Relaxed structures: BaSnO3

Superlattices of BaSnO3 and BaTaO3 were built with (001) interfaces. Each has n planes of Sn and then n of Ta, and n was varied. Each stands free: its atoms and lattice relaxed, so the two kinds of layer share one in-plane lattice. The two pure crystals are given unstrained, in the same structure.

Ba2TaSnO6 (P4/mmm), 1 + 1 superlattice, relaxed in PBEsol:
{"group": "P4/mmm", "cell": {"a": 4.138, "c": 8.399}, "sites": [["Ba", "2g", 0, 0, 0.2546], ["O", "2e", 0, 0.5, 0.5], ["O", "2f", 0, 0.5, 0], ["O", "2h", 0.5, 0.5, 0.2321], ["Sn", "1d", 0.5, 0.5, 0.5], ["Ta", "1c", 0.5, 0.5, 0]]}

Ba2TaSnO6 (P4/mmm), 2 + 2 superlattice, relaxed in PBEsol:
{"group": "P4/mmm", "cell": {"a": 4.104, "c": 16.52}, "sites": [["Ba", "1a", 0, 0, 0], ["Ba", "1b", 0, 0, 0.5], ["Ba", "2g", 0, 0, 0.2499], ["O", "1c", 0.5, 0.5, 0], ["O", "1d", 0.5, 0.5, 0.5], ["O", "2h", 0.5, 0.5, 0.2437], ["O", "4i", 0, 0.5, 0.1218], ["O", "4i", 0, 0.5, 0.3709], ["Sn", "2h", 0.5, 0.5, 0.3734], ["Ta", "2h", 0.5, 0.5, 0.1224]]}
